Relaxed structures: Zn2SSe

In Zn2SSe, one Zn atom in 14 (next to 3 S and 1 Se) was replaced by Ga, In or Bi. All runs used one cell of 28 atoms, in which the atoms and the lattice relaxed.

Zn2SSe (R3m), relaxed in revTPSS (VASP):
{"group": "R3m", "cell": {"a": 3.884, "c": 19.048}, "sites": [["S", "3a", 0, 0, 0.8744], ["Se", "3a", 0, 0, 0.3757], ["Zn", "3a", 0, 0, 0.5036], ["Zn", "3a", 0, 0, 0.9962]]}

Ga substituting for Zn (next to 3 S and 1 Se) in Zn2SSe (R3m), 1 in 14, spin-polarized, relaxed in PBEsol (VASP):
{"group": "R3", "cell": {"a": 10.365, "c": 19.077}, "sites": [["Ga", "3a", 0, 0, 0.7789], ["S", "3a", 0, 0, 0.4112], ["S", "9b", 0.044, 0.2373, 0.0782], ["S", "9b", 0.1315, 0.7181, 0.4104], ["Se", "3a", 0, 0, 0.9128], ["Se", "9b", 0.0475, 0.2371, 0.5777], ["Se", "9b", 0.1444, 0.7154, 0.9097], ["Zn", "3a", 0, 0, 0.2897], ["Zn", "9b", 0.0435, 0.2337, 0.4493], ["Zn", "9b", 0.0476, 0.24, 0.9566], ["Zn", "9b", 0.141, 0.7151, 0.289], ["Zn", "9b", 0.1431, 0.7097, 0.7816]]}

In substituting for Zn (next to 3 S and 1 Se) in Zn2SSe (R3m), 1 in 14, spin-polarized, relaxed in PBEsol (VASP):
{"group": "R3", "cell": {"a": 10.422, "c": 19.123}, "sites": [["In", "3a", 0, 0, 0.9386], ["S", "3a", 0, 0, 0.3029], ["S", "9b", 0.0549, 0.7863, 0.9722], ["S", "9b", 0.1378, 0.4295, 0.3022], ["Se", "3a", 0, 0, 0.7968], ["Se", "9b", 0.0503, 0.813, 0.4718], ["Se", "9b", 0.1444, 0.4304, 0.8025], ["Zn", "3a", 0, 0, 0.4245], ["Zn", "9b", 0.0399, 0.8104, 0.5995], ["Zn", "9b", 0.0491, 0.8057, 0.0928], ["Zn", "9b", 0.1394, 0.4254, 0.4238], ["Zn", "9b", 0.1434, 0.4361, 0.9308]]}

Bi substituting for Zn (next to 3 S and 1 Se) in Zn2SSe (R3m), 1 in 14, spin-polarized, relaxed in PBEsol (VASP):
{"group": "R3", "cell": {"a": 10.442, "c": 19.197}, "sites": [["Bi", "3a", 0, 0, 0.0375], ["S", "3a", 0, 0, 0.6986], ["S", "9b", 0.0407, 0.2371, 0.3652], ["S", "9b", 0.1085, 0.7243, 0.6939], ["Se", "3a", 0, 0, 0.201], ["Se", "9b", 0.0478, 0.2379, 0.8658], ["Se", "9b", 0.1484, 0.7189, 0.1958], ["Zn", "3a", 0, 0, 0.577], ["Zn", "9b", 0.0373, 0.2284, 0.7384], ["Zn", "9b", 0.0468, 0.2357, 0.2436], ["Zn", "9b", 0.138, 0.7164, 0.5735], ["Zn", "9b", 0.1465, 0.7053, 0.0692]]}

Bi substituting for Zn (next to 3 S and 1 Se) in Zn2SSe (R3m), 1 in 14, spin-polarized, relaxed in revTPSS (VASP):
{"group": "R3", "cell": {"a": 10.443, "c": 19.177}, "sites": [["Bi", "3a", 0, 0, 0.0337], ["S", "3a", 0, 0, 0.6992], ["S", "9b", 0.0399, 0.2367, 0.365], ["S", "9b", 0.1075, 0.725, 0.6943], ["Se", "3a", 0, 0, 0.1993], ["Se", "9b", 0.0479, 0.2379, 0.8664], ["Se", "9b", 0.1491, 0.7193, 0.1958], ["Zn", "3a", 0, 0, 0.5775], ["Zn", "9b", 0.036, 0.2279, 0.7392], ["Zn", "9b", 0.047, 0.2345, 0.243], ["Zn", "9b", 0.1374, 0.7168, 0.5735], ["Zn", "9b", 0.1467, 0.7047, 0.0694]]}
